Relaxed structures: Pb2BiVO6

In Pb2BiVO6, every V atom was replaced by P, As, Nb or Ta. Each began in the structure of Pb2BiVO6, and the atoms and the lattice relaxed within its symmetry.

Pb2BiPO6 (P4/mmm), held on the lattice of Pb2BiVO6, relaxed in PBEsol:
{"group": "P4/mmm", "cell": {"a": 4.157, "c": 8.117}, "sites": [["Bi", "1d", 0.5, 0.5, 0.5], ["O", "2e", 0, 0.5, 0.5], ["O", "2f", 0, 0.5, 0], ["O", "2h", 0.5, 0.5, 0.1997], ["P", "1c", 0.5, 0.5, 0], ["Pb", "2g", 0, 0, 0.2164]]}
